Computed properties of Au3In5Sn3Sb (Amm2)

The starting structure is that of AuIn2 (Fm-3m), with 1/4 of the Au replaced by Sb and 3/8 of the In replaced by Sn in one ordered arrangement.

How was it computed?
The geometry is from PBEsol (VASP, 450 eV cutoff) under symmetry constraints. Values from the machine-learned potential MACE-MPA-0 follow a separate relaxation.

Computing times, on virtual CPUs of a shared server
Method | k-points | One run
PBEsol (VASP) | 6×4×4 | 4.2 min on 2 CPUs
MACE-MPA-0 | n/a | under 1 s on 1 CPU
One run is the wall time to compute the 12-atom cell from scratch, at fixed geometry with those k-points, plus any analysis of its bands, orbitals and charges, which differs between methods.

The density of states is a broadened average over interpolated bands, and can be 20% or more from the value at the Fermi level itself. The k-mesh alone can make changes of about 3% in the density of states, so its trend here is hardly resolved.

Where are the atoms?
Orthorhombic, Amm2 (No. 38), with a = 4.639 Å, b = 9.768 Å, c = 13.531 Å
In 2a (0, 0, 0.3786), 4e (1/2, 0.268, 0.1270), 2a (0, 0, 0.8542), 2a (0, 0, 0.6234)
Sn 2a (0, 0, 0.1480), 4e (1/2, 0.233, 0.3711)
Sb 2b (1/2, 0, 0.0007)
Au 4d (0, 0.252, 0.2493), 2b (1/2, 0, 0.5003)

What does the calculation predict?
Property | PBEsol | MACE-MPA-0
Formation energy (eV/atom) | −0.118 | −0.121
Volume per atom (Å³) | 25.55 | 27.11
Bulk modulus (GPa) | n/a | 47
Density of states within 0.4 eV of E_F (states/eV per atom) | 0.43 | n/a

It has no band gap in PBEsol.

What is known of its stability?
At 0 K, MACE-MPA-0 finds no imaginary vibration in a supercell of 24 atoms.